Relaxed structures: WNbS2Se2

The amount of Bi in WNbS2Se2 was varied, by putting it in place of one Se atom (next to 3 Nb) in cells of 24 and 12 atoms. In each cell the atoms and the lattice relaxed.

Bi substituting for Se (next to 3 Nb) in WNbS2Se2 (P3m1), 12.5% Bi, relaxed in PBE+D3(BJ):
{"group": "P3m1", "cell": {"a": 6.499, "c": 12.838}, "sites": [["Bi", "1a", 0, 0, 0.914], ["Nb", "1c", "2/3", "1/3", 0.7312], ["Nb", "3d", 0.1625, 0.3249, 0.7266], ["S", "1a", 0, 0, 0.6027], ["S", "1c", "2/3", "1/3", 0.3854], ["S", "3d", 0.0043, 0.5021, 0.6088], ["S", "3d", 0.1664, 0.3328, 0.3847], ["Se", "1c", "2/3", "1/3", 0.1318], ["Se", "3d", 0.1679, 0.3358, 0.1332], ["Se", "3d", 0.5017, 0.0034, 0.8704], ["W", "1a", 0, 0, 0.2653], ["W", "3d", 0.5006, 0.0013, 0.2662]]}

Bi substituting for Se (next to 3 Nb) in WNbS2Se2 (P3m1), 25% Bi, relaxed in PBE+D3(BJ):
12
Lattice="1.6323 -2.8272 0 -3.2646 0 0 0 0 -25.7076" pbc="T T T"
Se 0 -1.885 -24.179
Nb 0 0 -22.419
S 0 -1.885 -20.866
S 0 0 -18.011
W 0 -1.885 -16.487
Se 0 0 -14.786
Bi 0 -1.885 -11.522
Nb 0 0 -9.085
S 0 -1.885 -7.545
S 0 0 -4.693
W 0 -1.885 -3.178
Se 0 0 -1.472
